Relaxed structures: SiSn

The crystal structure of SiSn was changed from R-3m to CsCl type or wurtzite. The composition was held, and the atoms and the lattice relaxed within each structure's symmetry.

SiSn (R-3m), unstable to distortion according to a learned potential, relaxed in PBE (Quantum ESPRESSO):
{"group": "R-3m", "cell": {"a": 4.233, "c": 42.662}, "sites": [["Si", "6c", 0, 0, 0.2092], ["Si", "6c", 0, 0, 0.4722], ["Sn", "6c", 0, 0, 0.033], ["Sn", "6c", 0, 0, 0.2706]]}
